Relaxed structures: LaRh2Si2

Films of LaRh2Si2 with (100) faces were cut to different thicknesses. Each has the bulk's composition, and bare surfaces. The in-plane lattice was held at the bulk's, and all atoms relaxed.

LaRh2Si2 (I4/mmm), relaxed in r2SCAN (VASP):
{"group": "I4/mmm", "cell": {"a": 4.125, "c": 10.338}, "sites": [["La", "2a", 0, 0, 0], ["Rh", "4d", 0, 0.5, 0.25], ["Si", "4e", 0, 0, 0.3703]]}

LaRh2Si2 (I4/mmm), relaxed in PBEsol (GPAW):
{"group": "I4/mmm", "cell": {"a": 4.104, "c": 10.238}, "sites": [["La", "2a", 0, 0, 0], ["Rh", "4d", 0, 0.5, 0.25], ["Si", "4e", 0, 0, 0.373]]}

The (100) surface of LaRh2Si2 (I4/mmm), 6.1 Å film, relaxed in r2SCAN (VASP):
15
Lattice="10.3378 0 0 0 4.1252 0 0 0 17.0927" pbc="T T F"
Si 1.507 2.063 6.446
La 5.169 2.063 6.387
Si 8.831 2.063 6.446
Rh 2.591 0 6.633
Rh 7.747 0 6.633
La 0 0 8.546
Si 3.912 0 8.546
Si 6.426 0 8.546
Rh 2.726 2.063 8.546
Rh 7.611 2.063 8.546
Rh 2.591 0 10.46
Rh 7.747 0 10.46
Si 1.507 2.063 10.647
Si 8.831 2.063 10.647
La 5.169 2.063 10.706

The (100) surface of LaRh2Si2 (I4/mmm), 6.1 Å film, relaxed in PBEsol (GPAW):
15
Lattice="10.2386 0 0 0 4.1039 0 0 0 17.0927" pbc="T T F"
Si 1.364 2.052 6.473
La 5.119 2.052 6.462
Si 8.874 2.052 6.473
Rh 2.515 0 6.635
Rh 7.724 0 6.635
La 0 0 8.546
Si 3.864 0 8.546
Si 6.375 0 8.546
Rh 2.66 2.052 8.546
Rh 7.578 2.052 8.546
Rh 2.515 0 10.458
Rh 7.724 0 10.458
Si 1.364 2.052 10.62
La 5.119 2.052 10.631
Si 8.874 2.052 10.62

The (100) surface of LaRh2Si2 (I4/mmm), 8.2 Å film, relaxed in r2SCAN (VASP):
20
Lattice="10.3378 0 0 0 4.1252 0 0 0 19.1391" pbc="T T F"
La 5.169 2.063 6.207
Si 1.944 2.063 6.324
Si 8.394 2.063 6.324
Rh 2.923 0 6.672
Rh 7.415 0 6.672
La 0 0 8.013
Rh 2.767 2.063 8.59
Rh 7.571 2.063 8.59
Si 3.937 0 8.774
Si 6.401 0 8.774
Si 1.232 2.063 10.365
Si 9.106 2.063 10.365
Rh 2.402 0 10.549
Rh 7.936 0 10.549
La 5.169 2.063 11.127
Rh 2.246 2.063 12.467
Rh 8.092 2.063 12.467
Si 3.225 0 12.815
Si 7.113 0 12.815
La 0 0 12.932

The (100) surface of LaRh2Si2 (I4/mmm), 8.2 Å film, relaxed in PBEsol (GPAW):
20
Lattice="10.2386 0 0 0 4.1039 0 0 0 19.1391" pbc="T T F"
Si 1.822 2.052 6.331
La 5.119 2.052 6.3
Si 8.417 2.052 6.331
Rh 2.849 0 6.67
Rh 7.39 0 6.67
La 0 0 8.089
Rh 2.718 2.052 8.584
Rh 7.521 2.052 8.584
Si 3.904 0 8.755
Si 6.334 0 8.755
Si 1.215 2.052 10.385
Si 9.024 2.052 10.385
Rh 2.401 0 10.555
Rh 7.837 0 10.555
La 5.119 2.052 11.051
Rh 2.271 2.052 12.469
Rh 7.968 2.052 12.469
La 0 0 12.839
Si 3.298 0 12.808
Si 6.941 0 12.808
